Relaxed structures: MnIr3

In MnIr3, one Mn atom in 9 was replaced by Cu or Mo. All runs used one cell of 36 atoms, in which the atoms and the lattice relaxed.

MnIr3 (P-6m2), relaxed in r2SCAN:
{"group": "P-6m2", "cell": {"a": 2.692, "c": 8.513}, "sites": [["Ir", "1b", 0, 0, 0.5], ["Ir", "2h", "1/3", "2/3", 0.2323], ["Mn", "1a", 0, 0, 0]]}

MnIr3 (P-6m2), relaxed in HSE06:
{"group": "P-6m2", "cell": {"a": 2.674, "c": 8.471}, "sites": [["Ir", "1b", 0, 0, 0.5], ["Ir", "2h", "1/3", "2/3", 0.2314], ["Mn", "1a", 0, 0, 0]]}

Cu substituting for Mn in MnIr3 (P-6m2), 1 in 9, relaxed in r2SCAN:
{"group": "P-6m2", "cell": {"a": 8.085, "c": 8.524}, "sites": [["Cu", "1a", 0, 0, 0], ["Ir", "1b", 0, 0, 0.5], ["Ir", "1d", "1/3", "2/3", 0.5], ["Ir", "1f", "2/3", "1/3", 0.5], ["Ir", "6m", 0.3348, 0.0013, 0.5], ["Ir", "6n", 0.1118, 0.5559, 0.2333], ["Ir", "6n", 0.1119, 0.2237, 0.2371], ["Ir", "6n", 0.4439, 0.222, 0.2319], ["Mn", "1c", "1/3", "2/3", 0], ["Mn", "1e", "2/3", "1/3", 0], ["Mn", "6l", 0.0015, 0.3395, 0]]}

Cu substituting for Mn in MnIr3 (P-6m2), 1 in 9, relaxed in PBEsol:
{"group": "P-6m2", "cell": {"a": 8.056, "c": 8.495}, "sites": [["Cu", "1a", 0, 0, 0], ["Ir", "1b", 0, 0, 0.5], ["Ir", "1d", "1/3", "2/3", 0.5], ["Ir", "1f", "2/3", "1/3", 0.5], ["Ir", "6m", 0.3347, 0.0011, 0.5], ["Ir", "6n", 0.1118, 0.2236, 0.2374], ["Ir", "6n", 0.1119, 0.5559, 0.2337], ["Ir", "6n", 0.444, 0.222, 0.2328], ["Mn", "1c", "1/3", "2/3", 0], ["Mn", "1e", "2/3", "1/3", 0], ["Mn", "6l", 0.0009, 0.339, 0]]}

Cu substituting for Mn in MnIr3 (P-6m2), 1 in 9, relaxed in HSE06:
{"group": "P-6m2", "cell": {"a": 8.032, "c": 8.488}, "sites": [["Cu", "1a", 0, 0, 0], ["Ir", "1b", 0, 0, 0.5], ["Ir", "1d", "1/3", "2/3", 0.5], ["Ir", "1f", "2/3", "1/3", 0.5], ["Ir", "6m", 0.3359, 0.0019, 0.5], ["Ir", "6n", 0.1117, 0.5558, 0.2322], ["Ir", "6n", 0.1121, 0.2242, 0.2383], ["Ir", "6n", 0.4438, 0.2219, 0.2313], ["Mn", "1c", "1/3", "2/3", 0], ["Mn", "1e", "2/3", "1/3", 0], ["Mn", "6l", 0.0014, 0.3397, 0]]}

Mo substituting for Mn in MnIr3 (P-6m2), 1 in 9, relaxed in r2SCAN:
{"group": "P-6m2", "cell": {"a": 8.094, "c": 8.558}, "sites": [["Ir", "1b", 0, 0, 0.5], ["Ir", "1d", "1/3", "2/3", 0.5], ["Ir", "1f", "2/3", "1/3", 0.5], ["Ir", "6m", 0.3351, 0.0013, 0.5], ["Ir", "6n", 0.1111, 0.5555, 0.2325], ["Ir", "6n", 0.1138, 0.2276, 0.2372], ["Ir", "6n", 0.4441, 0.2221, 0.2318], ["Mn", "1c", "1/3", "2/3", 0], ["Mn", "1e", "2/3", "1/3", 0], ["Mn", "6l", 0.3364, 0.0008, 0], ["Mo", "1a", 0, 0, 0]]}

Mo substituting for Mn in MnIr3 (P-6m2), 1 in 9, relaxed in PBEsol:
{"group": "P-6m2", "cell": {"a": 8.064, "c": 8.529}, "sites": [["Ir", "1b", 0, 0, 0.5], ["Ir", "1d", "1/3", "2/3", 0.5], ["Ir", "1f", "2/3", "1/3", 0.5], ["Ir", "6m", 0.3349, 0.0011, 0.5], ["Ir", "6n", 0.1111, 0.5555, 0.2327], ["Ir", "6n", 0.1137, 0.2274, 0.2374], ["Ir", "6n", 0.4443, 0.2222, 0.2324], ["Mn", "1c", "1/3", "2/3", 0], ["Mn", "1e", "2/3", "1/3", 0], ["Mn", "6l", 0.3362, 0.0011, 0], ["Mo", "1a", 0, 0, 0]]}

Mo substituting for Mn in MnIr3 (P-6m2), 1 in 9, relaxed in HSE06:
{"group": "P-6m2", "cell": {"a": 8.04, "c": 8.519}, "sites": [["Ir", "1b", 0, 0, 0.5], ["Ir", "1d", "1/3", "2/3", 0.5], ["Ir", "1f", "2/3", "1/3", 0.5], ["Ir", "6m", 0.335, 0.0018, 0.5], ["Ir", "6n", 0.1115, 0.5558, 0.2319], ["Ir", "6n", 0.1141, 0.2281, 0.2365], ["Ir", "6n", 0.4431, 0.2215, 0.2311], ["Mn", "1c", "1/3", "2/3", 0], ["Mn", "1e", "2/3", "1/3", 0], ["Mn", "6l", 0.3366, 0.0004, 0], ["Mo", "1a", 0, 0, 0]]}
